Computed properties of WMoC2O2 (Cm)

The starting structure is that of WP2 (Cmc2_1), with P replaced by equal parts of C and O and half of the W replaced by Mo in one ordered arrangement.

How was it computed?
PBE+D3(BJ): plane-wave DFT (GPAW), gave the structure

Computing times, on virtual CPUs of a shared server
Method | k-points | One run
PBE+D3(BJ) (GPAW) | 14×14×11 | 6.7 min on 8 CPUs
One run is the wall time to compute the 6-atom cell from scratch, at fixed geometry with those k-points, plus any analysis of its bands, orbitals and charges, which differs between methods.

A machine-learned potential finds that this structure, once disturbed, distorts and gains at least 12 meV per atom. The density of states is a broadened average over interpolated bands, and can be 20% or more from the value at the Fermi level itself. The formation energy's elemental references include diamond-cubic C.

Where are the atoms?
{"space_group": "Cm (No. 8)", "abc_angstrom": [12.412, 2.807, 3.737], "angles": [90, 90.16, 90], "sites": [["C", "2a", 0.1563, 0, 0.8556], ["C", "2a", 0.8441, 0, 0.342], ["O", "2a", 0.9165, 0, 0.6319], ["O", "2a", 0.0833, 0, 0.1316], ["Mo", "2a", 0.6749, 0, 0.4418], ["W", "2a", 0.3248, 0, 0.9312]]}

What does the calculation predict?
Formation energy (eV/atom): PBE+D3(BJ) gives −0.221
Volume per atom (Å³): PBE+D3(BJ) gives 10.85
Density of states at E_F (states/eV per atom): PBE+D3(BJ) gives 0.30

It has no band gap in PBE+D3(BJ), and the states at the Fermi level are mainly Mo d and W d.